HfPdZn2 (P4/mmm)

HfPdZn2 was modelled from HfPdGa2 (P4/mmm) by replacing Ga by Zn.

We optimised the atoms and lattice with plane-wave r2SCAN in our DFT code, keeping the symmetry. For comparison we relaxed it with the hybrid HSE06 (our DFT code).

Computing times, on virtual CPUs of a shared AMD EPYC server
Method | k-points | One run
r2SCAN (our DFT code) | 9×9×9 | 36 s on 1 CPU
HSE06 (our DFT code) | 7×7×7 | 41 s on 2 CPUs
HISS (our DFT code) | 7×7×7 | 41 s on 2 CPUs
PBEsol+DMFT (w2dynamics) | 14×14×12 | not given
One run is the wall time to compute the 4-atom cell from scratch, at fixed geometry with those k-points, plus any analysis of its bands, orbitals and charges, which differs between methods. DMFT's k-points and times are for primitive cells, which can have fewer atoms, and one run covers its bands and all the iterations of its loop.

A machine-learned potential finds that this structure, once disturbed, distorts and gains at least 95 meV per atom. The plasma energy is the unscreened one, from the bands' slopes on the Fermi surface, which was sampled on a fine grid of its own, and not on the k-mesh. It is not the plasmon's energy, which is shifted by transitions between bands. Among metals that have been measured, Drude fits to optical data mostly come within 10% of such values for simple and noble metals. They are up to about 40% lower for transition metals and their compounds, and lower still for strongly correlated ones. The mean over directions is a root mean square, and can be far from the value in any one direction: here the values in the basal plane and along c differ by a factor of up to 1.7. Spin-orbit coupling can matter with Hf: in tests on metals with 5d elements, it lowered the plasma energy by 5% typically and 17% at most. The product ρλ of resistivity and mean free path follows from the Fermi surface alone, which was sampled on a fine grid of its own, and not on the k-mesh. It assumes one mean free path λ for all electrons, and gives neither ρ nor λ by itself. The smaller it is, the less resistivity a thin film's or wire's surfaces add. As a guide to real films it is rough: among metals that have been measured, fits to resistivity against thickness match it for some, and are larger for most, at times tenfold. The mean over directions is a harmonic one, and can be far from the value in any one direction: here the values in the basal plane and along c differ by a factor of up to 3.0. Spin-orbit coupling can matter with Hf: in tests on W and Pt, it raised ρλ by 10 to 25%. HSE06 tends to make a metal's bands too wide and its moments too large, so a GGA is often nearer to measurement.

The crystal is tetragonal (P4/mmm). Its primitive cell in extended XYZ format, in Å:
4
Lattice="3.8691 0 0 0 3.8691 0 0 0 4.3369" pbc="T T T"
Zn 0 1.935 2.168
Zn 1.935 0 2.168
Pd 1.935 1.935 0
Hf 0 0 0

Property | Method and value
Formation energy (eV/atom) | r2SCAN gives −0.321, HSE06 gives −0.348
Volume per atom (Å³) | r2SCAN gives 16.23, HSE06 gives 16.61
Drude plasma energy (mean over directions), in eV | r2SCAN gives 6.19
Resistivity times mean free path, ρλ (mean over directions), in 10⁻¹⁶ Ω m² | r2SCAN gives 8.8

It has no band gap in r2SCAN. It has none in HSE06 or HISS either. SCAN in the program GPAW has no result, as it didn't converge within the allowed steps. Dynamical mean-field theory (PBEsol+DMFT in w2dynamics; U = 5.1 eV and J = 0.7 eV on Pd d) describes the paramagnet at 600 K. Such results depend on U and J. The paramagnet is a Fermi liquid. It has a mass enhancement of 1.0 and no large unscreened d moment.

At 0 K, r2SCAN finds no imaginary vibration at the zone centre, though HSE06 finds almost no stiffness against one strain.